Relaxed structures: Sc3RhPd2Ga3

Films of Sc3RhPd2Ga3 with (10-10) faces were cut to different thicknesses. Each has the bulk's composition, and bare surfaces. Indices refer to the conventional cell of the ordered crystal (P-62m). The in-plane lattice was held at the bulk's, and all atoms relaxed.

The (10-10) surface of Sc3RhPd2Ga3 (P-62m), 6.3 Å film, relaxed in r2SCAN (VASP):
9
Lattice="7.3322 0 0 0 3.2773 0 0 0 17.8746" pbc="T T F"
Sc 5.061 0 6.665
Pd 7.316 1.639 6.919
Ga 2.606 1.639 7.188
Sc 0.83 0 8.937
Rh 3.791 0 8.937
Ga 5.739 1.639 8.937
Ga 2.606 1.639 10.686
Pd 7.316 1.639 10.955
Sc 5.061 0 11.209

The (10-10) surface of Sc3RhPd2Ga3 (P-62m), 6.3 Å film, relaxed in PBEsol (GPAW):
9
Lattice="7.3025 0 0 0 3.2299 0 0 0 17.8746" pbc="T T F"
Sc 5.05 0 6.672
Pd 7.297 1.615 6.931
Ga 2.596 1.615 7.106
Sc 0.849 0 8.937
Rh 3.722 0 8.937
Ga 5.705 1.615 8.937
Ga 2.596 1.615 10.768
Pd 7.297 1.615 10.943
Sc 5.05 0 11.202

The (10-10) surface of Sc3RhPd2Ga3 (P-62m), 12.6 Å film, relaxed in r2SCAN (VASP):
18
Lattice="7.3322 0 0 0 3.2773 0 0 0 24.1963" pbc="T T F"
Sc 5.013 0 6.694
Pd 7.302 1.639 6.914
Ga 2.603 1.639 7.023
Sc 0.865 0 8.899
Rh 3.703 0 8.945
Ga 5.707 1.639 8.993
Ga 2.675 1.639 10.68
Pd 0.02 1.639 11.022
Sc 5.106 0 11.419
Sc 1.44 0 12.777
Pd 3.686 1.639 13.175
Ga 6.341 1.639 13.516
Ga 2.041 1.639 15.203
Rh 0.037 0 15.252
Sc 4.531 0 15.298
Ga 6.269 1.639 17.173
Pd 3.636 1.639 17.282
Sc 1.347 0 17.502

The (10-10) surface of Sc3RhPd2Ga3 (P-62m), 12.6 Å film, relaxed in PBEsol (GPAW):
18
Lattice="7.3025 0 0 0 3.2299 0 0 0 24.1963" pbc="T T F"
Sc 5.015 0 6.717
Pd 7.274 1.615 6.934
Ga 2.571 1.615 7.031
Sc 0.854 0 8.92
Rh 3.68 0 8.93
Ga 5.692 1.615 9.011
Ga 2.665 1.615 10.685
Pd 0.024 1.615 11.037
Sc 5.087 0 11.415
Sc 1.436 0 12.781
Pd 3.675 1.615 13.16
Ga 6.316 1.615 13.512
Ga 2.04 1.615 15.186
Rh 0.029 0 15.266
Sc 4.505 0 15.277
Ga 6.223 1.615 17.165
Pd 3.623 1.615 17.262
Sc 1.363 0 17.479

The (10-10) surface of Sc3RhPd2Ga3 (P-62m), 19.0 Å film, relaxed in r2SCAN (VASP):
27
Lattice="7.3322 0 0 0 3.2773 0 0 0 30.518" pbc="T T F"
Sc 5.003 0 6.685
Pd 7.295 1.639 6.894
Ga 2.601 1.639 7.024
Sc 0.85 0 8.885
Rh 3.697 0 8.94
Ga 5.703 1.639 8.981
Ga 2.651 1.639 10.668
Pd 0.012 1.639 11.011
Sc 5.098 0 11.402
Sc 1.431 0 12.798
Pd 3.681 1.639 13.155
Ga 6.349 1.639 13.499
Rh 0.013 0 15.259
Sc 4.53 0 15.259
Ga 2.036 1.639 15.259
Ga 6.349 1.639 17.019
Pd 3.681 1.639 17.363
Sc 1.431 0 17.72
Sc 5.098 0 19.116
Pd 0.012 1.639 19.507
Ga 2.651 1.639 19.85
Ga 5.703 1.639 21.537
Sc 0.85 0 21.633
Rh 3.697 0 21.578
Ga 2.601 1.639 23.494
Pd 7.295 1.639 23.624
Sc 5.003 0 23.833

The (10-10) surface of Sc3RhPd2Ga3 (P-62m), 19.0 Å film, relaxed in PBEsol (GPAW):
27
Lattice="7.3025 0 0 0 3.2299 0 0 0 30.518" pbc="T T F"
Sc 4.998 0 6.711
Pd 7.262 1.615 6.929
Ga 2.566 1.615 7.034
Sc 0.839 0 8.92
Rh 3.669 0 8.936
Ga 5.682 1.615 9.008
Ga 2.642 1.615 10.69
Pd 0.013 1.615 11.038
Sc 5.072 0 11.41
Sc 1.434 0 12.812
Pd 3.672 1.615 13.16
Ga 6.323 1.615 13.501
Rh 0.021 0 15.259
Sc 4.517 0 15.259
Ga 2.047 1.615 15.259
Ga 6.323 1.615 17.017
Pd 3.672 1.615 17.358
Sc 1.434 0 17.706
Sc 5.072 0 19.108
Pd 0.013 1.615 19.48
Ga 2.642 1.615 19.828
Ga 5.682 1.615 21.51
Sc 0.839 0 21.598
Rh 3.669 0 21.582
Ga 2.566 1.615 23.484
Pd 7.262 1.615 23.589
Sc 4.998 0 23.807
